Relaxed structures: Cs4Ag2AsSb

In Cs4Ag2AsSb, every Sb atom was replaced by P or Bi. Each began in the structure of Cs4Ag2AsSb, and the atoms and the lattice relaxed within its symmetry.

Cs4Ag2AsSb (Amm2), relaxed in HSE06 (VASP):
{"group": "Amm2", "cell": {"a": 6.767, "b": 11.458, "c": 8.361}, "sites": [["Ag", "4c", 0.2698, 0, 0.6797], ["As", "2b", 0.5, 0, 0.9199], ["Cs", "4d", 0, 0.1649, 0.0134], ["Cs", "4e", 0.5, 0.1723, 0.3129], ["Sb", "2a", 0, 0, 0.4401]]}

Cs4Ag2AsP (Amm2), relaxed in PBEsol (GPAW):
{"group": "Amm2", "cell": {"a": 6.287, "b": 10.931, "c": 7.983}, "sites": [["Ag", "4c", 0.244, 0, 0.6667], ["As", "2b", 0.5, 0, 0.9102], ["Cs", "4d", 0, 0.1713, 0.0285], ["Cs", "4e", 0.5, 0.1693, 0.3197], ["P", "2a", 0, 0, 0.4321]]}

Cs4Ag2AsBi (Amm2), relaxed in PBEsol (GPAW):
{"group": "Amm2", "cell": {"a": 6.695, "b": 11.364, "c": 8.169}, "sites": [["Ag", "4c", 0.2788, 0, 0.6826], ["As", "2b", 0.5, 0, 0.9311], ["Bi", "2a", 0, 0, 0.435], ["Cs", "4d", 0, 0.1634, 0.0048], ["Cs", "4e", 0.5, 0.1742, 0.3156]]}

Cs4Ag2AsBi (Amm2), relaxed in r2SCAN (VASP):
{"group": "Amm2", "cell": {"a": 6.826, "b": 11.546, "c": 8.3}, "sites": [["Ag", "4c", 0.2799, 0, 0.683], ["As", "2b", 0.5, 0, 0.9284], ["Bi", "2a", 0, 0, 0.4392], ["Cs", "4d", 0, 0.1628, 0.0042], ["Cs", "4e", 0.5, 0.1738, 0.315]]}
